Crystal record: Gd3Al2P4 (C2/c)

The starting structure is that of Eu3Al2P4 (C2/c), with Eu replaced by Gd.

Method
VASP relaxed the atoms and the lattice in PBE+U, with PBE PAW potentials (Al, P, Gd), a 520 eV cutoff, Gaussian smearing of 0.1 eV, U = 6 eV on Gd f and 4×4×4 k-points along the computed cell's own vectors. The spins are collinear and spin–orbit coupling is left out, so no moment has an orbital part. An atom's moment is the part within a sphere round it, so the atoms' moments needn't add up to the cell's. In a test, a search of spin orders like the one below ended with antiparallel spins for three in four known antiferromagnets, and with parallel ones for seven in eight ferromagnets.

Computing times, on virtual CPUs of a shared server
Method | k-points | Work | Runs | Total CPU time
PBE+U (VASP) | 4×4×4 | 1 cell of 18 atoms, relaxed | 5 | 15 h
A total includes any relaxation, mostly from another method's geometry, and further runs for band edges, spin states, other properties or references, whose cells and meshes can differ.

The PBE+U formation energy is against the pure elements, each relaxed by the same method, and has no fitted corrections. In a test on known compounds, such values lay typically 0.05 eV per atom from measured enthalpies, and over 0.18 in one case of ten. It doesn't show whether the crystal is stable against other compounds.

Results
Net spin moment of the 18-atom cell: PBE+U gives 44.64 μB
Formation energy: PBE+U gives −0.961 eV/atom
Volume: PBE+U gives 21.42 Å³ per atom

In PBE+U the state given has parallel spins, and no gap or one of under 0.1 eV. Its spins started with sizes of 7 μB on Gd. The crystal was first relaxed from a start with parallel spins, and two other patterns of signs were then tried at that geometry. The first state is the one given. The nearest other had antiparallel spins that don't cancel, with a net moment of 29.84 μB for this cell, and lay 7 meV per atom of Gd above it. So small a difference leaves the true order open. The relaxation kept the symmetry of the atoms and their starting spins. Any distortions of under 0.02 Å were then averaged out.

Structure
The crystal is monoclinic (C2/c). Its 18-atom cell in fractional coordinates:
a, b, c = 8.002, 8.002, 6.217 Å; α, β, γ = 87.41°, 87.41°, 75.99°
Al 0.5848 0.8296 0.9064
Al 0.1704 0.4152 0.5936
Al 0.4152 0.1704 0.0936
Al 0.8296 0.5848 0.4064
P 0.7148 0.0655 0.9751
P 0.9345 0.2852 0.5249
P 0.2852 0.9345 0.0249
P 0.0655 0.7148 0.4751
P 0.5664 0.749 0.5522
P 0.251 0.4336 0.9478
P 0.4336 0.251 0.4478
P 0.749 0.5664 0.0522
Gd 0.7621 0.0083 0.4819
Gd 0.9917 0.2379 0.0181
Gd 0.2379 0.9917 0.5181
Gd 0.0083 0.7621 0.9819
Gd 0.594 0.406 0.75
Gd 0.406 0.594 0.25

Spin moments in μB, in the same order of atoms:
PBE+U: 0.00 0.00 0.00 0.00 −0.04 −0.04 −0.04 −0.04 −0.02 −0.02 −0.02 −0.02 6.99 6.99 6.99 6.99 6.99 6.99